Relaxed structures: LiNbO3

In LiNbO3, one Li atom in 8 was replaced by Ga or Sn. All runs used one cell of 40 atoms, in which the atoms and the lattice relaxed.

Ga substituting for Li in LiNbO3 (R-3), 1 in 8, relaxed in HSE06:
{"group": "R3", "cell": {"a": 10.492, "c": 14.664}, "sites": [["Ga", "3a", 0, 0, 0.1409], ["Li", "3a", 0, 0, 0.8597], ["Li", "9b", 0.1559, 0.3372, 0.4737], ["Li", "9b", 0.1709, 0.3465, 0.188], ["Nb", "3a", 0, 0, 0.3615], ["Nb", "3a", 0, 0, 0.6456], ["Nb", "9b", 0.0011, 0.497, 0.6459], ["Nb", "9b", 0.0043, 0.5046, 0.3509], ["O", "9b", 0.0047, 0.6955, 0.0768], ["O", "9b", 0.0063, 0.2095, 0.0749], ["O", "9b", 0.016, 0.1567, 0.7396], ["O", "9b", 0.0235, 0.8504, 0.5898], ["O", "9b", 0.0252, 0.3515, 0.5863], ["O", "9b", 0.1514, 0.6711, 0.5928], ["O", "9b", 0.1599, 0.1447, 0.2654], ["O", "9b", 0.173, 0.0226, 0.4133]]}

Ga substituting for Li in LiNbO3 (R-3), 1 in 8, relaxed in PBEsol:
{"group": "R3", "cell": {"a": 10.449, "c": 14.444}, "sites": [["Ga", "3a", 0, 0, 0.1423], ["Li", "3a", 0, 0, 0.8576], ["Li", "9b", 0.1661, 0.3363, 0.4749], ["Li", "9b", 0.1674, 0.3408, 0.1894], ["Nb", "3a", 0, 0, 0.362], ["Nb", "3a", 0, 0, 0.6443], ["Nb", "9b", 0.0009, 0.5, 0.6458], ["Nb", "9b", 0.0039, 0.5017, 0.3512], ["O", "9b", 0.0046, 0.6937, 0.0781], ["O", "9b", 0.0082, 0.1992, 0.0766], ["O", "9b", 0.0128, 0.1561, 0.7408], ["O", "9b", 0.0229, 0.3502, 0.5867], ["O", "9b", 0.0236, 0.8491, 0.5878], ["O", "9b", 0.153, 0.6739, 0.5902], ["O", "9b", 0.1572, 0.1457, 0.2624], ["O", "9b", 0.1754, 0.0235, 0.4141]]}

Ga substituting for Li in LiNbO3 (R-3), 1 in 8, relaxed in r2SCAN:
{"group": "R3", "cell": {"a": 10.499, "c": 14.504}, "sites": [["Ga", "3a", 0, 0, 0.1417], ["Li", "3a", 0, 0, 0.8577], ["Li", "9b", 0.1631, 0.3362, 0.4747], ["Li", "9b", 0.1682, 0.3421, 0.1888], ["Nb", "3a", 0, 0, 0.3621], ["Nb", "3a", 0, 0, 0.6438], ["Nb", "9b", 0.0011, 0.4985, 0.6451], ["Nb", "9b", 0.0044, 0.5031, 0.352], ["O", "9b", 0.0046, 0.6936, 0.0781], ["O", "9b", 0.0075, 0.2046, 0.0765], ["O", "9b", 0.0136, 0.1559, 0.7407], ["O", "9b", 0.0232, 0.8492, 0.5883], ["O", "9b", 0.0234, 0.35, 0.5862], ["O", "9b", 0.1529, 0.6727, 0.5912], ["O", "9b", 0.1585, 0.1457, 0.2629], ["O", "9b", 0.174, 0.0224, 0.4138]]}

Ga substituting for Li in LiNbO3 (R-3), 1 in 8, relaxed in r2SCAN+D3(BJ)-ATM:
{"group": "R3", "cell": {"a": 10.463, "c": 14.37}, "sites": [["Ga", "3a", 0, 0, 0.1418], ["Li", "3a", 0, 0, 0.8572], ["Li", "9b", 0.165, 0.3362, 0.4749], ["Li", "9b", 0.1681, 0.3408, 0.1893], ["Nb", "3a", 0, 0, 0.3625], ["Nb", "3a", 0, 0, 0.6434], ["Nb", "9b", 0.001, 0.499, 0.6448], ["Nb", "9b", 0.0044, 0.5026, 0.3523], ["O", "9b", 0.0049, 0.6931, 0.0787], ["O", "9b", 0.0079, 0.2019, 0.0772], ["O", "9b", 0.0126, 0.1557, 0.7412], ["O", "9b", 0.0226, 0.8483, 0.5876], ["O", "9b", 0.0227, 0.3492, 0.586], ["O", "9b", 0.1536, 0.6733, 0.5905], ["O", "9b", 0.1578, 0.1459, 0.2618], ["O", "9b", 0.1745, 0.0221, 0.4141]]}

Sn substituting for Li in LiNbO3 (R-3), 1 in 8, spin-polarized, relaxed in HSE06:
{"group": "R3", "cell": {"a": 10.535, "c": 14.696}, "sites": [["Li", "3a", 0, 0, 0.8632], ["Li", "9b", 0.1515, 0.3344, 0.4756], ["Li", "9b", 0.183, 0.3673, 0.1878], ["Nb", "3a", 0, 0, 0.365], ["Nb", "3a", 0, 0, 0.6526], ["Nb", "9b", 0.0035, 0.4943, 0.6452], ["Nb", "9b", 0.0095, 0.5123, 0.3486], ["O", "9b", 0.0001, 0.8182, 0.9256], ["O", "9b", 0.0046, 0.2044, 0.0718], ["O", "9b", 0.0068, 0.6971, 0.0762], ["O", "9b", 0.0151, 0.1614, 0.7406], ["O", "9b", 0.0232, 0.3488, 0.5853], ["O", "9b", 0.0277, 0.8475, 0.589], ["O", "9b", 0.158, 0.1382, 0.2652], ["O", "9b", 0.1736, 0.0225, 0.4142], ["Sn", "3a", 0, 0, 0.1439]]}

Sn substituting for Li in LiNbO3 (R-3), 1 in 8, spin-polarized, relaxed in PBEsol:
{"group": "R3", "cell": {"a": 10.494, "c": 14.535}, "sites": [["Li", "3a", 0, 0, 0.8595], ["Li", "9b", 0.1605, 0.335, 0.4758], ["Li", "9b", 0.1756, 0.3571, 0.1884], ["Nb", "3a", 0, 0, 0.3648], ["Nb", "3a", 0, 0, 0.6505], ["Nb", "9b", 0.0028, 0.4966, 0.6454], ["Nb", "9b", 0.0104, 0.5108, 0.3493], ["O", "9b", 0.0059, 0.2032, 0.0744], ["O", "9b", 0.0061, 0.6956, 0.0784], ["O", "9b", 0.0103, 0.1561, 0.7414], ["O", "9b", 0.0219, 0.3481, 0.5857], ["O", "9b", 0.0276, 0.8502, 0.5861], ["O", "9b", 0.1533, 0.6702, 0.5913], ["O", "9b", 0.1573, 0.1431, 0.2639], ["O", "9b", 0.1753, 0.0229, 0.4145], ["Sn", "3a", 0, 0, 0.1415]]}

Sn substituting for Li in LiNbO3 (R-3), 1 in 8, spin-polarized, relaxed in r2SCAN:
{"group": "R3", "cell": {"a": 10.541, "c": 14.555}, "sites": [["Li", "3a", 0, 0, 0.8597], ["Li", "9b", 0.1583, 0.3336, 0.476], ["Li", "9b", 0.1779, 0.3587, 0.1881], ["Nb", "3a", 0, 0, 0.3657], ["Nb", "3a", 0, 0, 0.6497], ["Nb", "9b", 0.003, 0.4951, 0.6445], ["Nb", "9b", 0.0106, 0.5117, 0.3502], ["O", "9b", 0.0056, 0.2044, 0.0739], ["O", "9b", 0.0061, 0.695, 0.0784], ["O", "9b", 0.0115, 0.1577, 0.7413], ["O", "9b", 0.0214, 0.3475, 0.585], ["O", "9b", 0.0276, 0.8482, 0.5868], ["O", "9b", 0.1529, 0.6686, 0.5918], ["O", "9b", 0.1576, 0.1415, 0.2635], ["O", "9b", 0.1744, 0.0223, 0.4146], ["Sn", "3a", 0, 0, 0.1423]]}

Sn substituting for Li in LiNbO3 (R-3), 1 in 8, spin-polarized, relaxed in r2SCAN+D3(BJ)-ATM:
{"group": "R3", "cell": {"a": 10.512, "c": 14.431}, "sites": [["Li", "3a", 0, 0, 0.8587], ["Li", "9b", 0.1601, 0.3335, 0.4758], ["Li", "9b", 0.1764, 0.3559, 0.1886], ["Nb", "3a", 0, 0, 0.3662], ["Nb", "3a", 0, 0, 0.6485], ["Nb", "9b", 0.0028, 0.4956, 0.6444], ["Nb", "9b", 0.0108, 0.5112, 0.3504], ["O", "9b", 0.0058, 0.6944, 0.0791], ["O", "9b", 0.0063, 0.2049, 0.0749], ["O", "9b", 0.0102, 0.1569, 0.7414], ["O", "9b", 0.0209, 0.3473, 0.5847], ["O", "9b", 0.0274, 0.8474, 0.586], ["O", "9b", 0.154, 0.6692, 0.5916], ["O", "9b", 0.1573, 0.143, 0.2631], ["O", "9b", 0.1748, 0.0221, 0.4149], ["Sn", "3a", 0, 0, 0.1415]]}
